Relaxed structures: CrVP2O8F2

One point defect at a time was put into CrVP2O8F2: O vacancy (site 1 of 4); Cr interstitial. The perfect cell has 28 atoms. Its lattice was held, and the atoms relaxed.

CrVP2O8F2 (P-1), spin-polarized, relaxed in PBEsol:
{"group": "P-1", "cell": {"a": 5.068, "b": 5.123, "c": 7.191, "alpha": 109.86, "beta": 107.88, "gamma": 94.52}, "sites": [["Cr", "1a", 0, 0, 0], ["F", "2i", 0.3462, 0.1823, 0.2415], ["O", "2i", 0.1495, 0.1489, 0.8346], ["O", "2i", 0.1608, 0.6755, 0.9205], ["O", "2i", 0.2431, 0.6891, 0.3862], ["O", "2i", 0.2457, 0.3668, 0.5973], ["P", "2i", 0.0795, 0.3779, 0.7482], ["V", "1h", 0.5, 0.5, 0.5]]}

A neutral O vacancy (site 1 of 4) in CrVP2O8F2 (P-1), 28-atom cell, spin-polarized, relaxed in PBEsol:
27
Lattice="4.6375 5.1313 -0.0309 2.6177 -2.4989 -6.3109 -2.8811 2.5797 -6.3293" pbc="T T T"
O 3.322 3.987 -11.622
F 0.975 0.325 -11.165
O 2.607 2.166 -10.079
V 1.118 1.306 -9.545
O -0.487 0.34 -9.071
O 1.625 5.099 -8.865
O 2.024 -0.08 -8.684
P 2.835 6.001 -8.592
P 3.314 0.078 -7.852
F 1.026 2.229 -7.852
O 2.909 6.446 -7.155
O 3.27 1.251 -6.871
Cr 7.225 2.658 -6.312
Cr 1.972 2.427 -6.191
O 1.123 4.074 -5.918
O 1.403 -1.095 -5.629
O 0.969 1.315 -5.051
F 3.238 2.9 -4.833
P 1.062 5.116 -4.803
P 1.534 -0.024 -4.571
O 2.422 5.175 -4.01
O 2.908 0.126 -3.928
O 0.593 -0.467 -3.284
V 3.206 3.799 -3.123
O 1.816 2.85 -2.605
F 3.348 4.787 -1.486
O 1.069 1.273 -0.883

A neutral Cr interstitial in CrVP2O8F2 (P-1), 28-atom cell, spin-polarized, relaxed in PBEsol:
29
Lattice="4.6375 5.1313 -0.0309 2.6177 -2.4989 -6.3109 -2.8811 2.5797 -6.3293" pbc="T T T"
Cr -0.151 0.111 -12.486
O 3.375 4.138 -11.43
F 0.979 0.393 -10.998
O 2.468 2.368 -9.978
V 0.995 1.486 -9.454
O 2.095 -0.101 -8.666
O 1.74 5.068 -8.689
O -0.379 0.333 -8.648
Cr 5.239 3.922 -8.067
P 3.455 0.036 -7.854
F 1.032 2.43 -7.788
P 2.951 5.218 -7.801
O 3.404 3.799 -7.286
O 3.32 1.153 -6.829
O 2.939 6.241 -6.698
Cr 2.197 2.588 -6.251
O 1.384 -0.97 -6.05
O 1.342 4.196 -5.566
O 1.011 1.438 -5.318
P 1.309 0.035 -4.823
F 3.386 2.704 -4.76
P 1.064 5.269 -4.531
O 2.59 -0.021 -3.992
O 4.788 4.724 -3.938
O 2.272 5.39 -3.5
V 3.439 3.74 -3.197
O 1.927 2.904 -2.563
F 3.568 4.753 -1.429
O 1.176 1.175 -0.955
